Relaxed structures: Pb2CoWO6

In Pb2CoWO6, one W atom in 4 was replaced by V or Nb. All runs used one cell of 40 atoms, in which the atoms and the lattice relaxed.

Pb2CoWO6 (C2/m), spin-polarized, not the ground state, relaxed in r2SCAN+rVV10:
{"group": "C2/m", "cell": {"a": 9.695, "b": 5.607, "c": 5.673, "beta": 125.63}, "sites": [["Co", "2a", 0, 0, 0], ["O", "4i", 0.2402, 0.5, 0.7949], ["O", "8j", 0.0312, 0.2585, 0.2928], ["Pb", "4i", 0.2491, 0.5, 0.2575], ["W", "2d", 0, 0.5, 0.5]]}

V substituting for W in Pb2CoWO6 (C2/m), 1 in 4, spin-polarized, not the ground state, relaxed in r2SCAN:
{"group": "C2/m", "cell": {"a": 11.268, "b": 11.162, "c": 9.696, "beta": 125.46}, "sites": [["Co", "4f", 0.25, 0.25, 0.5], ["Co", "4i", 0.2477, 0.5, 0.995], ["O", "4i", 0.1399, 0, 0.7371], ["O", "4i", 0.144, 0.5, 0.7392], ["O", "8j", 0.1048, 0.1284, 0.971], ["O", "8j", 0.1082, 0.3784, 0.4746], ["O", "8j", 0.1083, 0.1198, 0.4783], ["O", "8j", 0.1111, 0.3709, 0.9796], ["O", "8j", 0.1438, 0.2509, 0.2411], ["Pb", "4i", 0.1181, 0, 0.2535], ["Pb", "4i", 0.139, 0.5, 0.264], ["Pb", "8j", 0.1197, 0.2387, 0.7438], ["V", "2c", 0, 0, 0.5], ["W", "2d", 0, 0.5, 0.5], ["W", "4g", 0, 0.2527, 0]]}

V substituting for W in Pb2CoWO6 (C2/m), 1 in 4, spin-polarized, not the ground state, relaxed in PBEsol:
{"group": "C2/m", "cell": {"a": 11.203, "b": 11.116, "c": 9.6, "beta": 125.58}, "sites": [["Co", "4f", 0.25, 0.25, 0.5], ["Co", "4i", 0.2482, 0.5, 0.9965], ["O", "4i", 0.1403, 0, 0.7411], ["O", "4i", 0.1452, 0.5, 0.7432], ["O", "8j", 0.1061, 0.1279, 0.972], ["O", "8j", 0.1087, 0.3776, 0.4747], ["O", "8j", 0.1096, 0.1207, 0.4793], ["O", "8j", 0.1113, 0.3721, 0.979], ["O", "8j", 0.1446, 0.2505, 0.2444], ["Pb", "4i", 0.1176, 0, 0.2536], ["Pb", "4i", 0.1377, 0.5, 0.2616], ["Pb", "8j", 0.119, 0.2396, 0.7429], ["V", "2c", 0, 0, 0.5], ["W", "2d", 0, 0.5, 0.5], ["W", "4g", 0, 0.2524, 0]]}

V substituting for W in Pb2CoWO6 (C2/m), 1 in 4, spin-polarized, not the ground state, relaxed in r2SCAN+rVV10:
{"group": "C2/m", "cell": {"a": 11.232, "b": 11.12, "c": 9.66, "beta": 125.49}, "sites": [["Co", "4f", 0.25, 0.25, 0.5], ["Co", "4i", 0.2481, 0.5, 0.9957], ["O", "4i", 0.1399, 0, 0.7378], ["O", "4i", 0.1445, 0.5, 0.7399], ["O", "8j", 0.1054, 0.1282, 0.9714], ["O", "8j", 0.1084, 0.3782, 0.4745], ["O", "8j", 0.1087, 0.12, 0.4787], ["O", "8j", 0.1113, 0.3712, 0.9795], ["O", "8j", 0.1441, 0.2506, 0.2418], ["Pb", "4i", 0.1187, 0, 0.2543], ["Pb", "4i", 0.1387, 0.5, 0.2631], ["Pb", "8j", 0.1199, 0.2394, 0.744], ["V", "2c", 0, 0, 0.5], ["W", "2d", 0, 0.5, 0.5], ["W", "4g", 0, 0.2524, 0]]}

Nb substituting for W in Pb2CoWO6 (C2/m), 1 in 4, spin-polarized, not the ground state, relaxed in r2SCAN:
{"group": "C2/m", "cell": {"a": 11.418, "b": 11.299, "c": 9.678, "beta": 125.87}, "sites": [["Co", "4f", 0.25, 0.25, 0.5], ["Co", "4i", 0.2486, 0.5, 0.9973], ["Nb", "2c", 0, 0, 0.5], ["O", "4i", 0.1471, 0.5, 0.7431], ["O", "4i", 0.1514, 0, 0.7511], ["O", "8j", 0.1024, 0.1296, 0.9689], ["O", "8j", 0.1028, 0.3709, 0.9689], ["O", "8j", 0.1036, 0.3799, 0.4706], ["O", "8j", 0.107, 0.1241, 0.4688], ["O", "8j", 0.1471, 0.2518, 0.241], ["Pb", "4i", 0.12, 0, 0.2506], ["Pb", "4i", 0.1252, 0.5, 0.2509], ["Pb", "8j", 0.1175, 0.2465, 0.7478], ["W", "2d", 0, 0.5, 0.5], ["W", "4g", 0, 0.2509, 0]]}

Nb substituting for W in Pb2CoWO6 (C2/m), 1 in 4, spin-polarized, not the ground state, relaxed in PBEsol:
{"group": "C2/m", "cell": {"a": 11.295, "b": 11.183, "c": 9.651, "beta": 125.7}, "sites": [["Co", "4f", 0.25, 0.25, 0.5], ["Co", "4i", 0.2487, 0.5, 0.9978], ["Nb", "2c", 0, 0, 0.5], ["O", "4i", 0.1471, 0.5, 0.7432], ["O", "4i", 0.1501, 0, 0.7508], ["O", "8j", 0.1054, 0.1285, 0.9712], ["O", "8j", 0.1057, 0.3717, 0.9709], ["O", "8j", 0.1061, 0.3786, 0.472], ["O", "8j", 0.1104, 0.1252, 0.4722], ["O", "8j", 0.1474, 0.251, 0.2423], ["Pb", "4i", 0.1205, 0, 0.2513], ["Pb", "4i", 0.1261, 0.5, 0.253], ["Pb", "8j", 0.1206, 0.2468, 0.7486], ["W", "2d", 0, 0.5, 0.5], ["W", "4g", 0, 0.2508, 0]]}

Nb substituting for W in Pb2CoWO6 (C2/m), 1 in 4, spin-polarized, not the ground state, relaxed in r2SCAN+rVV10:
{"group": "C2/m", "cell": {"a": 11.376, "b": 11.251, "c": 9.649, "beta": 125.88}, "sites": [["Co", "4f", 0.25, 0.25, 0.5], ["Co", "4i", 0.2485, 0.5, 0.9972], ["Nb", "2c", 0, 0, 0.5], ["O", "4i", 0.1472, 0.5, 0.7436], ["O", "4i", 0.1517, 0, 0.7516], ["O", "8j", 0.103, 0.1292, 0.9694], ["O", "8j", 0.1033, 0.3712, 0.9692], ["O", "8j", 0.1042, 0.3796, 0.4711], ["O", "8j", 0.1072, 0.1243, 0.4689], ["O", "8j", 0.1473, 0.2518, 0.2416], ["Pb", "4i", 0.1205, 0, 0.251], ["Pb", "4i", 0.1257, 0.5, 0.2513], ["Pb", "8j", 0.1182, 0.2466, 0.748], ["W", "2d", 0, 0.5, 0.5], ["W", "4g", 0, 0.2509, 0]]}
